NbWSSe3 (Pm)

The starting structure is that of WSe2 (P6_3/mmc), with 1/2 of the W replaced by Nb and 1/4 of the Se replaced by S in one ordered arrangement.

We optimised the atoms and lattice with plane-wave PBE+D3(BJ) in VASP, keeping the symmetry.

Computing times, on virtual CPUs of a shared server
Method | k-points | One run
PBE+D3(BJ) (VASP) | 6×10×3 | 5 min on 2 CPUs
r2SCAN+rVV10 (VASP) | 6×10×3 | 3.7 min on 6 CPUs
One run is the wall time to compute the 12-atom cell from scratch, at fixed geometry with those k-points, plus any analysis of its bands, orbitals and charges, which differs between methods.

The density of states is a broadened average over interpolated bands, and can be 20% or more from the value at the Fermi level itself. The orbitals' densities at the program's own Fermi level add up to more than the PBE+D3(BJ) density of states. Two such values in three are over 10% too low, and some by half. The formation energy's elemental references include the S8 molecule.

Property | PBE+D3(BJ)
Formation energy (eV/atom) | −0.781
Density of states within 0.4 eV of E_F (states/eV per atom) | 0.46

The tight-binding model GFN1-xTB has no result, as it relaxes the crystal to another structure.

The crystal is monoclinic (Pm). Its primitive cell in extended XYZ format, in Å:
12
Lattice="5.7564 0 0.0002 0 3.3214 0 0.0003 0 12.4401" pbc="T T T"
S 4.761 1.661 4.696
S 1.951 0 4.731
Se 0.943 1.661 11.031
Se 0.944 1.661 7.567
Se 4.777 1.661 1.519
Se 3.854 0 10.951
Se 3.855 0 7.642
Se 1.939 0 1.485
Nb 0.985 1.661 3.216
Nb 1.859 0 9.301
W 4.856 1.661 9.299
W 3.816 0 3.204